Relaxed structures: Ca3Ag2Zn

In Ca3Ag2Zn, every Zn atom was replaced by Al, Cu or Ga. Each began in the structure of Ca3Ag2Zn, and the atoms and the lattice relaxed within its symmetry.

Ca3Ag2Zn (Cmmm), relaxed in BEEF-vdW (VASP):
{"group": "Cmmm", "cell": {"a": 5.277, "b": 15.923, "c": 3.787}, "sites": [["Ag", "4j", 0, 0.1668, 0.5], ["Ca", "2a", 0, 0, 0], ["Ca", "4i", 0, 0.3348, 0], ["Zn", "2c", 0, 0.5, 0.5]]}

Ca3Ag2Zn (Cmmm), relaxed in LDA (VASP):
{"group": "Cmmm", "cell": {"a": 5.012, "b": 15.037, "c": 3.608}, "sites": [["Ag", "4j", 0, 0.1671, 0.5], ["Ca", "2a", 0, 0, 0], ["Ca", "4i", 0, 0.3343, 0], ["Zn", "2c", 0, 0.5, 0.5]]}

Ca3Ag2Zn (Cmmm), relaxed in HSE06 (our DFT code):
{"group": "Cmmm", "cell": {"a": 5.306, "b": 15.949, "c": 3.69}, "sites": [["Ag", "4j", 0, 0.1656, 0.5], ["Ca", "2a", 0, 0, 0], ["Ca", "4i", 0, 0.3337, 0], ["Zn", "2c", 0, 0.5, 0.5]]}

Ca3Ag2Zn (Cmmm), relaxed in WC (SIESTA):
{"group": "Cmmm", "cell": {"a": 5.1, "b": 15.311, "c": 3.669}, "sites": [["Ag", "4j", 0, 0.1665, 0.5], ["Ca", "2a", 0, 0, 0], ["Ca", "4i", 0, 0.3343, 0], ["Zn", "2c", 0, 0.5, 0.5]]}

Ca3Ag2Al (Cmmm), relaxed in PBEsol (our DFT code):
{"group": "Cmmm", "cell": {"a": 5.207, "b": 15.59, "c": 3.604}, "sites": [["Ag", "4j", 0, 0.1598, 0.5], ["Al", "2c", 0, 0.5, 0.5], ["Ca", "2a", 0, 0, 0], ["Ca", "4i", 0, 0.3304, 0]]}

Ca3Ag2Al (Cmmm), relaxed in BEEF-vdW (VASP):
{"group": "Cmmm", "cell": {"a": 5.375, "b": 16.07, "c": 3.682}, "sites": [["Ag", "4j", 0, 0.1632, 0.5], ["Al", "2c", 0, 0.5, 0.5], ["Ca", "2a", 0, 0, 0], ["Ca", "4i", 0, 0.3339, 0]]}

Ca3Ag2Al (Cmmm), relaxed in HSE06 (our DFT code):
{"group": "Cmmm", "cell": {"a": 5.408, "b": 16.199, "c": 3.568}, "sites": [["Ag", "4j", 0, 0.1614, 0.5], ["Al", "2c", 0, 0.5, 0.5], ["Ca", "2a", 0, 0, 0], ["Ca", "4i", 0, 0.3318, 0]]}

Ca3Ag2Al (Cmmm), relaxed in WC (SIESTA):
{"group": "Cmmm", "cell": {"a": 5.213, "b": 15.602, "c": 3.611}, "sites": [["Ag", "4j", 0, 0.1621, 0.5], ["Al", "2c", 0, 0.5, 0.5], ["Ca", "2a", 0, 0, 0], ["Ca", "4i", 0, 0.3311, 0]]}

Ca3Ag2Cu (Cmmm), relaxed in PBEsol (our DFT code):
{"group": "Cmmm", "cell": {"a": 5.1, "b": 15.255, "c": 3.577}, "sites": [["Ag", "4j", 0, 0.1707, 0.5], ["Ca", "2a", 0, 0, 0], ["Ca", "4i", 0, 0.3389, 0], ["Cu", "2c", 0, 0.5, 0.5]]}

Ca3Ag2Cu (Cmmm), relaxed in BEEF-vdW (VASP):
{"group": "Cmmm", "cell": {"a": 5.287, "b": 15.774, "c": 3.701}, "sites": [["Ag", "4j", 0, 0.1699, 0.5], ["Ca", "2a", 0, 0, 0], ["Ca", "4i", 0, 0.3388, 0], ["Cu", "2c", 0, 0.5, 0.5]]}

Ca3Ag2Cu (Cmmm), relaxed in LDA (VASP):
{"group": "Cmmm", "cell": {"a": 5.01, "b": 14.992, "c": 3.51}, "sites": [["Ag", "4j", 0, 0.171, 0.5], ["Ca", "2a", 0, 0, 0], ["Ca", "4i", 0, 0.3391, 0], ["Cu", "2c", 0, 0.5, 0.5]]}

Ca3Ag2Cu (Cmmm), relaxed in HSE06 (our DFT code):
{"group": "Cmmm", "cell": {"a": 5.219, "b": 15.695, "c": 3.736}, "sites": [["Ag", "4j", 0, 0.1701, 0.5], ["Ca", "2a", 0, 0, 0], ["Ca", "4i", 0, 0.3376, 0], ["Cu", "2c", 0, 0.5, 0.5]]}

Ca3Ag2Cu (Cmmm), relaxed in WC (SIESTA):
{"group": "Cmmm", "cell": {"a": 5.105, "b": 15.269, "c": 3.591}, "sites": [["Ag", "4j", 0, 0.1693, 0.5], ["Ca", "2a", 0, 0, 0], ["Ca", "4i", 0, 0.3381, 0], ["Cu", "2c", 0, 0.5, 0.5]]}

Ca3Ag2Ga (Cmmm), relaxed in PBEsol (our DFT code):
{"group": "Cmmm", "cell": {"a": 5.178, "b": 15.491, "c": 3.576}, "sites": [["Ag", "4j", 0, 0.165, 0.5], ["Ca", "2a", 0, 0, 0], ["Ca", "4i", 0, 0.3344, 0], ["Ga", "2c", 0, 0.5, 0.5]]}

Ca3Ag2Ga (Cmmm), relaxed in BEEF-vdW (VASP):
{"group": "Cmmm", "cell": {"a": 5.355, "b": 16.005, "c": 3.679}, "sites": [["Ag", "4j", 0, 0.1672, 0.5], ["Ca", "2a", 0, 0, 0], ["Ca", "4i", 0, 0.3366, 0], ["Ga", "2c", 0, 0.5, 0.5]]}

Ca3Ag2Ga (Cmmm), relaxed in HSE06 (our DFT code):
{"group": "Cmmm", "cell": {"a": 5.38, "b": 16.1, "c": 3.549}, "sites": [["Ag", "4j", 0, 0.1649, 0.5], ["Ca", "2a", 0, 0, 0], ["Ca", "4i", 0, 0.3349, 0], ["Ga", "2c", 0, 0.5, 0.5]]}

Ca3Ag2Ga (Cmmm), relaxed in WC (SIESTA):
{"group": "Cmmm", "cell": {"a": 5.181, "b": 15.505, "c": 3.586}, "sites": [["Ag", "4j", 0, 0.1665, 0.5], ["Ca", "2a", 0, 0, 0], ["Ca", "4i", 0, 0.3348, 0], ["Ga", "2c", 0, 0.5, 0.5]]}
